Relaxed structures: CoS2

The amount of Se in CoS2 was varied, by putting it in place of one S atom in cells of 24 and 12 atoms. In each cell the atoms and the lattice relaxed.

Se substituting for S in CoS2 (Pa-3), 6.25% Se, spin-polarized, relaxed in PBEsol:
{"group": "R3", "cell": {"a": 7.667, "c": 18.717}, "sites": [["Co", "3a", 0, 0, 0.4999], ["Co", "3a", 0, 0, 0.9997], ["Co", "9b", 0.0009, 0.5006, 0.9997], ["Co", "9b", 0.1711, 0.3426, 0.834], ["S", "3a", 0, 0, 0.1924], ["S", "3a", 0, 0, 0.3102], ["S", "3a", 0, 0, 0.6865], ["S", "9b", 0.0084, 0.2545, 0.5634], ["S", "9b", 0.0091, 0.2541, 0.0636], ["S", "9b", 0.0863, 0.675, 0.6031], ["S", "9b", 0.088, 0.6773, 0.1029], ["Se", "3a", 0, 0, 0.811]]}

Se substituting for S in CoS2 (Pa-3), 12.5% Se, spin-polarized, relaxed in PBEsol:
{"group": "R3", "cell": {"a": 7.709, "c": 9.358}, "sites": [["Co", "3a", 0, 0, 0.9991], ["Co", "9b", 0.0086, 0.5045, 0.0005], ["S", "3a", 0, 0, 0.3761], ["S", "9b", 0.0082, 0.2561, 0.8732], ["S", "9b", 0.0871, 0.6738, 0.7929], ["Se", "3a", 0, 0, 0.6253]]}

Se substituting for S in CoS2 (Pa-3), 12.5% Se, spin-polarized, relaxed in r2SCAN (doubtful):
{"group": "R3", "cell": {"a": 7.881, "c": 9.676}, "sites": [["Co", "3a", 0, 0, 0.5007], ["Co", "9b", 0.1699, 0.3405, 0.8328], ["S", "3a", 0, 0, 0.1164], ["S", "9b", 0.0205, 0.7601, 0.3699], ["S", "9b", 0.0933, 0.4039, 0.2969], ["Se", "3a", 0, 0, 0.884]]}
